Relaxed structures: HgMgSe2

The crystal structure of HgMgSe2 was changed from P3m1 to P63mc or R3m. The composition was held, and the atoms and the lattice relaxed within each structure's symmetry.

HgMgSe2 (P3m1), relaxed in r2SCAN (VASP):
{"group": "P3m1", "cell": {"a": 4.294, "c": 27.992}, "sites": [["Hg", "1a", 0, 0, 0.6164], ["Hg", "1b", "1/3", "2/3", 0.0064], ["Hg", "1b", "1/3", "2/3", 0.7467], ["Hg", "1c", "2/3", "1/3", 0.8768], ["Mg", "1a", 0, 0, 0.1333], ["Mg", "1b", "1/3", "2/3", 0.2536], ["Mg", "1b", "1/3", "2/3", 0.4939], ["Mg", "1c", "2/3", "1/3", 0.3732], ["Se", "1a", 0, 0, 0.041], ["Se", "1a", 0, 0, 0.5206], ["Se", "1b", "1/3", "2/3", 0.1615], ["Se", "1b", "1/3", "2/3", 0.4017], ["Se", "1b", "1/3", "2/3", 0.6513], ["Se", "1b", "1/3", "2/3", 0.9111], ["Se", "1c", "2/3", "1/3", 0.2814], ["Se", "1c", "2/3", "1/3", 0.7811]]}

HgMgSe2 (P3m1), relaxed in PBEsol (VASP):
{"group": "P3m1", "cell": {"a": 4.283, "c": 27.812}, "sites": [["Hg", "1a", 0, 0, 0.6177], ["Hg", "1b", "1/3", "2/3", 0.0057], ["Hg", "1b", "1/3", "2/3", 0.7473], ["Hg", "1c", "2/3", "1/3", 0.8768], ["Mg", "1a", 0, 0, 0.1324], ["Mg", "1b", "1/3", "2/3", 0.2534], ["Mg", "1b", "1/3", "2/3", 0.4948], ["Mg", "1c", "2/3", "1/3", 0.3735], ["Se", "1a", 0, 0, 0.0393], ["Se", "1a", 0, 0, 0.5219], ["Se", "1b", "1/3", "2/3", 0.1607], ["Se", "1b", "1/3", "2/3", 0.4021], ["Se", "1b", "1/3", "2/3", 0.6519], ["Se", "1b", "1/3", "2/3", 0.9104], ["Se", "1c", "2/3", "1/3", 0.2811], ["Se", "1c", "2/3", "1/3", 0.7811]]}
